Relaxed structures: ScCuO2

The amount of Lu in ScCuO2 was varied, by putting it in place of one Sc atom in cells of 72, 32 and 16 atoms. In each cell the atoms and the lattice relaxed.

ScCuO2 (P63/mmc), relaxed in HSE06 (our DFT code):
{"group": "P6_3/mmc", "cell": {"a": 3.223, "c": 11.368}, "sites": [["Cu", "2c", "1/3", "2/3", 0.25], ["O", "4f", "1/3", "2/3", 0.0889], ["Sc", "2a", 0, 0, 0]]}

ScCuO2 (P63/mmc), relaxed in r2SCAN+D3(BJ)-ATM (our DFT code):
{"group": "P6_3/mmc", "cell": {"a": 3.205, "c": 11.339}, "sites": [["Cu", "2c", "1/3", "2/3", 0.25], ["O", "4f", "1/3", "2/3", 0.0897], ["Sc", "2a", 0, 0, 0]]}

Lu substituting for Sc in ScCuO2 (P63/mmc), 5.56% Lu, relaxed in HSE06 (our DFT code):
{"group": "P-3m1", "cell": {"a": 9.707, "c": 11.37}, "sites": [["Cu", "6i", 0.1114, 0.5557, 0.25], ["Cu", "6i", 0.1142, 0.2284, 0.2512], ["Cu", "6i", 0.2227, 0.4455, 0.7495], ["Lu", "1a", 0, 0, 0], ["O", "6i", 0.111, 0.5555, 0.4112], ["O", "6i", 0.1112, 0.2224, 0.4119], ["O", "6i", 0.1117, 0.5559, 0.0887], ["O", "6i", 0.1161, 0.2322, 0.0904], ["O", "6i", 0.2224, 0.4447, 0.5884], ["O", "6i", 0.2225, 0.445, 0.9105], ["Sc", "1b", 0, 0, 0.5], ["Sc", "2d", "1/3", "2/3", 0.4997], ["Sc", "2d", "1/3", "2/3", 0.9991], ["Sc", "6g", 0, 0.3358, 0], ["Sc", "6h", 0, 0.3335, 0.5]]}

Lu substituting for Sc in ScCuO2 (P63/mmc), 5.56% Lu, relaxed in PBEsol (our DFT code):
{"group": "P-3m1", "cell": {"a": 9.644, "c": 11.286}, "sites": [["Cu", "6i", 0.1117, 0.5558, 0.2501], ["Cu", "6i", 0.1149, 0.2298, 0.2512], ["Cu", "6i", 0.2231, 0.4463, 0.7495], ["Lu", "1a", 0, 0, 0], ["O", "6i", 0.111, 0.5555, 0.4107], ["O", "6i", 0.1112, 0.2224, 0.4113], ["O", "6i", 0.1119, 0.556, 0.0893], ["O", "6i", 0.1159, 0.2318, 0.0909], ["O", "6i", 0.2224, 0.4448, 0.589], ["O", "6i", 0.2224, 0.4449, 0.91], ["Sc", "1b", 0, 0, 0.5], ["Sc", "2d", "1/3", "2/3", 0.4997], ["Sc", "2d", "1/3", "2/3", 0.999], ["Sc", "6g", 0, 0.3357, 0], ["Sc", "6h", 0, 0.3335, 0.5]]}

Lu substituting for Sc in ScCuO2 (P63/mmc), 5.56% Lu, relaxed in r2SCAN (our DFT code):
{"group": "P-3m1", "cell": {"a": 9.684, "c": 11.353}, "sites": [["Cu", "6i", 0.1116, 0.5558, 0.2501], ["Cu", "6i", 0.1148, 0.2295, 0.2511], ["Cu", "6i", 0.2229, 0.4458, 0.7495], ["Lu", "1a", 0, 0, 0], ["O", "6i", 0.111, 0.5555, 0.4106], ["O", "6i", 0.1112, 0.2224, 0.4112], ["O", "6i", 0.1118, 0.5559, 0.0894], ["O", "6i", 0.1158, 0.2316, 0.0909], ["O", "6i", 0.2224, 0.4447, 0.5891], ["O", "6i", 0.2225, 0.4449, 0.9099], ["Sc", "1b", 0, 0, 0.5], ["Sc", "2d", "1/3", "2/3", 0.4998], ["Sc", "2d", "1/3", "2/3", 0.9991], ["Sc", "6g", 0, 0.3356, 0], ["Sc", "6h", 0, 0.3335, 0.5]]}

Lu substituting for Sc in ScCuO2 (P63/mmc), 5.56% Lu, relaxed in r2SCAN+D3(BJ)-ATM (our DFT code):
{"group": "P-3m1", "cell": {"a": 9.651, "c": 11.34}, "sites": [["Cu", "6i", 0.1117, 0.5558, 0.2501], ["Cu", "6i", 0.1147, 0.2295, 0.2511], ["Cu", "6i", 0.2229, 0.4458, 0.7495], ["Lu", "1a", 0, 0, 0], ["O", "6i", 0.111, 0.5555, 0.4105], ["O", "6i", 0.1112, 0.2224, 0.4111], ["O", "6i", 0.1118, 0.5559, 0.0895], ["O", "6i", 0.1158, 0.2316, 0.0911], ["O", "6i", 0.2224, 0.4447, 0.5892], ["O", "6i", 0.2224, 0.4449, 0.9098], ["Sc", "1b", 0, 0, 0.5], ["Sc", "2d", "1/3", "2/3", 0.4998], ["Sc", "2d", "1/3", "2/3", 0.9991], ["Sc", "6g", 0, 0.3356, 0], ["Sc", "6h", 0, 0.3335, 0.5]]}

Lu substituting for Sc in ScCuO2 (P63/mmc), 12.5% Lu, relaxed in HSE06 (our DFT code):
{"group": "P-3m1", "cell": {"a": 6.503, "c": 11.372}, "sites": [["Cu", "2d", "1/3", "2/3", 0.7492], ["Cu", "6i", 0.1708, 0.3416, 0.2514], ["Lu", "1a", 0, 0, 0], ["O", "2d", "1/3", "2/3", 0.5881], ["O", "2d", "1/3", "2/3", 0.9102], ["O", "6i", 0.1667, 0.3334, 0.4123], ["O", "6i", 0.1728, 0.3456, 0.0905], ["Sc", "1b", 0, 0, 0.5], ["Sc", "3e", 0, 0.5, 0], ["Sc", "3f", 0, 0.5, 0.5]]}

Lu substituting for Sc in ScCuO2 (P63/mmc), 12.5% Lu, relaxed in PBEsol (our DFT code):
{"group": "P-3m1", "cell": {"a": 6.46, "c": 11.286}, "sites": [["Cu", "2d", "1/3", "2/3", 0.7493], ["Cu", "6i", 0.175, 0.3501, 0.2516], ["Lu", "1a", 0, 0, 0], ["O", "2d", "1/3", "2/3", 0.5888], ["O", "2d", "1/3", "2/3", 0.9097], ["O", "6i", 0.1667, 0.3335, 0.4117], ["O", "6i", 0.1726, 0.3451, 0.091], ["Sc", "1b", 0, 0, 0.5], ["Sc", "3e", 0, 0.5, 0], ["Sc", "3f", 0, 0.5, 0.5]]}

Lu substituting for Sc in ScCuO2 (P63/mmc), 12.5% Lu, relaxed in r2SCAN (our DFT code):
{"group": "P-3m1", "cell": {"a": 6.486, "c": 11.354}, "sites": [["Cu", "2d", "1/3", "2/3", 0.7493], ["Cu", "6i", 0.1728, 0.3457, 0.2515], ["Lu", "1a", 0, 0, 0], ["O", "2d", "1/3", "2/3", 0.5888], ["O", "2d", "1/3", "2/3", 0.9096], ["O", "6i", 0.1667, 0.3335, 0.4116], ["O", "6i", 0.1724, 0.3449, 0.091], ["Sc", "1b", 0, 0, 0.5], ["Sc", "3e", 0, 0.5, 0], ["Sc", "3f", 0, 0.5, 0.5]]}

Lu substituting for Sc in ScCuO2 (P63/mmc), 12.5% Lu, relaxed in r2SCAN+D3(BJ)-ATM (our DFT code):
{"group": "P-3m1", "cell": {"a": 6.465, "c": 11.342}, "sites": [["Cu", "2d", "1/3", "2/3", 0.7493], ["Cu", "6i", 0.1726, 0.3451, 0.2515], ["Lu", "1a", 0, 0, 0], ["O", "2d", "1/3", "2/3", 0.589], ["O", "2d", "1/3", "2/3", 0.9096], ["O", "6i", 0.1667, 0.3334, 0.4115], ["O", "6i", 0.1725, 0.3449, 0.0912], ["Sc", "1b", 0, 0, 0.5], ["Sc", "3e", 0, 0.5, 0], ["Sc", "3f", 0, 0.5, 0.5]]}

Lu substituting for Sc in ScCuO2 (P63/mmc), 25% Lu, relaxed in HSE06 (our DFT code):
16
Lattice="3.2797 0 0 -1.6399 2.8403 0 0 0 22.7751" pbc="T T T"
Lu 0 0 0
O 0 1.894 1.107
Cu 0 1.894 2.938
O 0 1.894 4.766
Sc 0 0 5.754
O 1.64 0.947 6.742
Cu 1.64 0.947 8.571
O 1.64 0.947 10.4
Sc 0 0 11.388
O 0 1.894 12.375
Cu 0 1.894 14.204
O 0 1.894 16.033
Sc 0 0 17.021
O 1.64 0.947 18.009
Cu 1.64 0.947 19.837
O 1.64 0.947 21.668

Lu substituting for Sc in ScCuO2 (P63/mmc), 25% Lu, relaxed in PBEsol (our DFT code):
16
Lattice="3.2574 0 0 -1.6287 2.821 0 0 0 22.5938" pbc="T T T"
Lu 0 0 0
O 0 1.881 1.102
Cu 0 1.881 2.916
O 0 1.881 4.723
Sc 0 0 5.708
O 1.629 0.94 6.694
Cu 1.629 0.94 8.503
O 1.629 0.94 10.311
Sc 0 0 11.297
O 0 1.881 12.283
Cu 0 1.881 14.091
O 0 1.881 15.9
Sc 0 0 16.886
O 1.629 0.94 17.871
Cu 1.629 0.94 19.678
O 1.629 0.94 21.492

Lu substituting for Sc in ScCuO2 (P63/mmc), 25% Lu, relaxed in r2SCAN (our DFT code):
16
Lattice="3.2701 0 0 -1.635 2.8319 0 0 0 22.7296" pbc="T T T"
Lu 0 0 0
O 0 1.888 1.106
Cu 0 1.888 2.929
O 0 1.888 4.746
Sc 0 0 5.74
O 1.635 0.944 6.734
Cu 1.635 0.944 8.552
O 1.635 0.944 10.371
Sc 0 0 11.365
O 0 1.888 12.359
Cu 0 1.888 14.177
O 0 1.888 15.996
Sc 0 0 16.99
O 1.635 0.944 17.983
Cu 1.635 0.944 19.8
O 1.635 0.944 21.624

Lu substituting for Sc in ScCuO2 (P63/mmc), 25% Lu, relaxed in LDA (VASP):
16
Lattice="3.2272 0 0 -1.6136 2.7949 0 0 0 22.4577" pbc="T T T"
Lu 0 0 0
O 0 1.863 1.102
Cu 0 1.863 2.9
O 0 1.863 4.692
Sc 0 0 5.675
O 1.614 0.932 6.659
Cu 1.614 0.932 8.452
O 1.614 0.932 10.246
Sc 0 0 11.229
O 0 1.863 12.212
Cu 0 1.863 14.006
O 0 1.863 15.799
Sc 0 0 16.782
O 1.614 0.932 17.765
Cu 1.614 0.932 19.557
O 1.614 0.932 21.356

Lu substituting for Sc in ScCuO2 (P63/mmc), 25% Lu, relaxed in r2SCAN+D3(BJ)-ATM (our DFT code):
16
Lattice="3.2591 0 0 -1.6296 2.8225 0 0 0 22.7055" pbc="T T T"
Lu 0 0 0
O 0 1.882 1.107
Cu 0 1.882 2.927
O 0 1.882 4.741
Sc 0 0 5.735
O 1.63 0.941 6.729
Cu 1.63 0.941 8.544
O 1.63 0.941 10.359
Sc 0 0 11.353
O 0 1.882 12.347
Cu 0 1.882 14.162
O 0 1.882 15.977
Sc 0 0 16.971
O 1.63 0.941 17.965
Cu 1.63 0.941 19.778
O 1.63 0.941 21.599
